Relaxed structures: Tl2InBi3

In Tl2InBi3, every Tl atom was replaced by Al or Au. Each began in the structure of Tl2InBi3, and the atoms and the lattice relaxed within its symmetry.

Tl2InBi3 (P4/mmm), unstable to distortion according to a learned potential, relaxed in PBEsol (VASP):
{"group": "P4/mmm", "cell": {"a": 3.822, "c": 12.028}, "sites": [["Bi", "1d", 0.5, 0.5, 0.5], ["Bi", "2h", 0.5, 0.5, 0.1455], ["In", "1a", 0, 0, 0], ["Tl", "2g", 0, 0, 0.3289]]}

Tl2InBi3 (P4/mmm), unstable to distortion according to a learned potential, relaxed in r2SCAN+D4 (VASP):
{"group": "P4/mmm", "cell": {"a": 3.954, "c": 11.824}, "sites": [["Bi", "1d", 0.5, 0.5, 0.5], ["Bi", "2h", 0.5, 0.5, 0.136], ["In", "1a", 0, 0, 0], ["Tl", "2g", 0, 0, 0.3328]]}

Tl2InBi3 (P4/mmm), unstable to distortion according to a learned potential, relaxed in optB88-vdW (CP2K):
{"group": "P4/mmm", "cell": {"a": 4.054, "c": 11.929}, "sites": [["Bi", "1d", 0.5, 0.5, 0.5], ["Bi", "2h", 0.5, 0.5, 0.1407], ["In", "1a", 0, 0, 0], ["Tl", "2g", 0, 0, 0.3309]]}

Au2InBi3 (P4/mmm), unstable to distortion according to a learned potential, relaxed in PBEsol (VASP):
{"group": "P4/mmm", "cell": {"a": 3.455, "c": 12.523}, "sites": [["Au", "2g", 0, 0, 0.3441], ["Bi", "1d", 0.5, 0.5, 0.5], ["Bi", "2h", 0.5, 0.5, 0.1963], ["In", "1a", 0, 0, 0]]}

Au2InBi3 (P4/mmm), unstable to distortion according to a learned potential, relaxed in r2SCAN+D4 (VASP):
{"group": "P4/mmm", "cell": {"a": 3.474, "c": 12.647}, "sites": [["Au", "2g", 0, 0, 0.3442], ["Bi", "1d", 0.5, 0.5, 0.5], ["Bi", "2h", 0.5, 0.5, 0.1961], ["In", "1a", 0, 0, 0]]}

Au2InBi3 (P4/mmm), unstable to distortion according to a learned potential, relaxed in optB88-vdW (CP2K):
{"group": "P4/mmm", "cell": {"a": 3.568, "c": 12.856}, "sites": [["Au", "2g", 0, 0, 0.3455], ["Bi", "1d", 0.5, 0.5, 0.5], ["Bi", "2h", 0.5, 0.5, 0.198], ["In", "1a", 0, 0, 0]]}
